Relaxed structures: MgLa3Al2

Films of MgLa3Al2 were cut with (10-10) or (11-20) faces. Each has the bulk's composition, and bare surfaces. Indices refer to the conventional cell of the ordered crystal (P-3m1). On the cubic axes of the simpler crystal in which Mg and Al aren't told apart, (10-10) is of the type {211} and (11-20) is of the type {110}. The in-plane lattice was held at the bulk's, and all atoms relaxed.

MgLa3Al2 (P-3m1), relaxed in PBEsol:
{"group": "P-3m1", "cell": {"a": 5.366, "c": 13.147}, "sites": [["Al", "1a", 0, 0, 0], ["Al", "1b", 0, 0, 0.5], ["Al", "2d", "1/3", "2/3", 0.8267], ["La", "2c", 0, 0, 0.2433], ["La", "2d", "1/3", "2/3", 0.0762], ["La", "2d", "1/3", "2/3", 0.5819], ["Mg", "2d", "1/3", "2/3", 0.3293]]}

MgLa3Al2 (P-3m1), relaxed in r2SCAN+D4:
{"group": "P-3m1", "cell": {"a": 5.441, "c": 13.339}, "sites": [["Al", "1a", 0, 0, 0], ["Al", "1b", 0, 0, 0.5], ["Al", "2d", "1/3", "2/3", 0.8251], ["La", "2c", 0, 0, 0.2424], ["La", "2d", "1/3", "2/3", 0.0752], ["La", "2d", "1/3", "2/3", 0.5817], ["Mg", "2d", "1/3", "2/3", 0.3284]]}

The (10-10) surface of MgLa3Al2 (P-3m1), 9.3 Å film, relaxed in r2SCAN:
24
Lattice="5.461 0 0 0 13.3891 0 0 0 20.7452" pbc="T T F"
Mg 0 4.481 6.541
La 0 7.854 6.708
La 0 0.89 6.764
Al 0 11.135 7.051
Al 2.731 6.42 7.84
Al 2.731 13.057 7.789
La 2.731 3.019 7.866
La 2.731 9.857 7.987
Al 0 2.492 9.624
La 0 5.731 9.617
Mg 0 9.208 9.774
La 0 12.521 9.897
La 2.731 0.868 10.848
Mg 2.731 4.181 10.971
La 2.731 7.658 11.129
Al 2.731 10.897 11.121
La 0 3.532 12.758
Al 0 6.969 12.905
La 0 10.37 12.879
Al 0 0.332 12.956
Al 2.731 2.254 13.695
La 2.731 5.535 14.038
La 2.731 12.499 13.981
Mg 2.731 8.908 14.204

The (10-10) surface of MgLa3Al2 (P-3m1), 9.3 Å film, relaxed in PBEsol:
24
Lattice="5.3658 0 0 0 13.1467 0 0 0 20.7452" pbc="T T F"
Mg 0 4.318 6.667
La 0 0.908 7.04
La 0 7.686 6.987
Al 0 10.852 7.145
La 2.683 2.636 7.9
Al 2.683 6.023 7.883
La 2.683 9.352 7.905
Al 2.683 12.522 7.922
La 0 5.653 9.622
Al 0 2.477 9.836
Mg 0 9.092 9.921
La 0 12.339 9.883
Mg 2.683 4.055 10.824
La 2.683 0.807 10.862
Al 2.683 10.67 10.909
La 2.683 7.494 11.123
Al 0 0.624 12.824
La 0 3.795 12.84
La 0 10.511 12.845
Al 0 7.124 12.862
Al 2.683 2.295 13.6
La 2.683 12.239 13.705
La 2.683 5.461 13.758
Mg 2.683 8.829 14.078

The (10-10) surface of MgLa3Al2 (P-3m1), 9.3 Å film, relaxed in r2SCAN+D4:
24
Lattice="5.4408 0 0 0 13.3392 0 0 0 20.7452" pbc="T T F"
Mg 0 4.472 6.559
La 0 7.837 6.727
La 0 0.901 6.776
Al 0 11.1 7.067
Al 2.72 6.372 7.838
Al 2.72 12.985 7.791
La 2.72 2.985 7.864
La 2.72 9.792 7.982
Al 0 2.494 9.64
La 0 5.723 9.62
Mg 0 9.184 9.793
La 0 12.484 9.901
La 2.72 0.855 10.845
Mg 2.72 4.155 10.952
La 2.72 7.616 11.125
Al 2.72 10.845 11.105
La 0 3.547 12.763
Al 0 6.968 12.908
La 0 10.354 12.881
Al 0 0.354 12.954
Al 2.72 2.239 13.679
La 2.72 5.502 14.018
La 2.72 12.438 13.969
Mg 2.72 8.867 14.186

The (11-20) surface of MgLa3Al2 (P-3m1), 8.0 Å film, relaxed in r2SCAN:
36
Lattice="13.3891 0 0 0 9.4588 0 0 0 18.366" pbc="T T F"
La 3.183 4.507 6.212
La 10.207 4.952 6.212
Mg 8.782 1.823 6.337
Mg 4.607 7.636 6.337
Al 0 4.729 6.36
Al 6.695 4.729 6.492
La 5.4 1.564 6.603
La 7.989 7.895 6.603
Al 2.177 1.554 6.723
La 12.225 1.73 6.73
La 1.164 7.728 6.73
Al 11.212 7.905 6.723
Al 0 0 9.183
Al 6.695 0 9.183
La 10.059 0.221 9.183
La 0.786 3.121 9.183
Mg 4.1 3.218 9.183
La 7.665 3.188 9.183
Al 10.861 3.501 9.183
Al 2.528 5.958 9.183
Mg 9.289 6.241 9.183
La 5.724 6.271 9.183
La 12.604 6.338 9.183
La 3.33 9.238 9.183
Al 2.177 1.554 11.643
La 12.225 1.73 11.636
La 1.164 7.728 11.636
Al 11.212 7.905 11.643
La 5.4 1.564 11.763
La 7.989 7.895 11.763
Al 6.695 4.729 11.874
Mg 8.782 1.823 12.029
Al 0 4.729 12.006
Mg 4.607 7.636 12.029
La 3.183 4.507 12.154
La 10.207 4.952 12.154

The (11-20) surface of MgLa3Al2 (P-3m1), 8.0 Å film, relaxed in PBEsol:
36
Lattice="13.1467 0 0 0 9.2939 0 0 0 18.366" pbc="T T F"
Mg 8.693 1.708 6.343
Mg 4.453 7.586 6.343
La 3.166 4.458 6.355
La 9.981 4.836 6.355
Al 0 4.647 6.489
La 5.371 1.54 6.609
Al 6.573 4.647 6.586
La 7.775 7.754 6.609
Al 2.18 1.479 6.726
La 12.044 1.676 6.74
La 1.103 7.618 6.74
Al 10.967 7.815 6.726
Al 0 0 9.183
Al 6.573 0 9.183
La 9.873 0.215 9.183
La 0.853 3.034 9.183
Mg 4.155 3.113 9.183
La 7.608 3.096 9.183
Al 10.755 3.397 9.183
Al 2.392 5.897 9.183
La 5.539 6.198 9.183
Mg 8.992 6.181 9.183
La 12.294 6.26 9.183
La 3.273 9.079 9.183
Al 2.18 1.479 11.64
La 12.044 1.676 11.626
La 1.103 7.618 11.626
Al 10.967 7.815 11.64
La 5.371 1.54 11.757
Al 6.573 4.647 11.78
La 7.775 7.754 11.757
Al 0 4.647 11.877
Mg 8.693 1.708 12.023
La 3.166 4.458 12.011
La 9.981 4.836 12.011
Mg 4.453 7.586 12.023

The (11-20) surface of MgLa3Al2 (P-3m1), 8.0 Å film, relaxed in r2SCAN+D4:
36
Lattice="13.3392 0 0 0 9.4238 0 0 0 18.366" pbc="T T F"
La 3.177 4.488 6.208
La 10.162 4.936 6.208
Mg 8.74 1.826 6.346
Mg 4.6 7.597 6.346
Al 0 4.712 6.358
Al 6.67 4.712 6.479
La 5.374 1.557 6.598
La 7.965 7.867 6.598
Al 2.16 1.549 6.732
La 12.17 1.723 6.729
La 1.169 7.701 6.729
Al 11.179 7.875 6.732
Al 0 0 9.183
Al 6.67 0 9.183
La 10.019 0.224 9.183
La 0.778 3.116 9.183
Mg 4.076 3.203 9.183
La 7.622 3.186 9.183
Al 10.808 3.49 9.183
Al 2.531 5.933 9.183
La 5.718 6.238 9.183
Mg 9.263 6.221 9.183
La 12.561 6.308 9.183
La 3.32 9.2 9.183
Al 2.16 1.549 11.634
La 12.17 1.723 11.637
La 1.169 7.701 11.637
Al 11.179 7.875 11.634
La 5.374 1.557 11.768
La 7.965 7.867 11.768
Al 6.67 4.712 11.887
Mg 8.74 1.826 12.02
Al 0 4.712 12.008
Mg 4.6 7.597 12.02
La 3.177 4.488 12.158
La 10.162 4.936 12.158
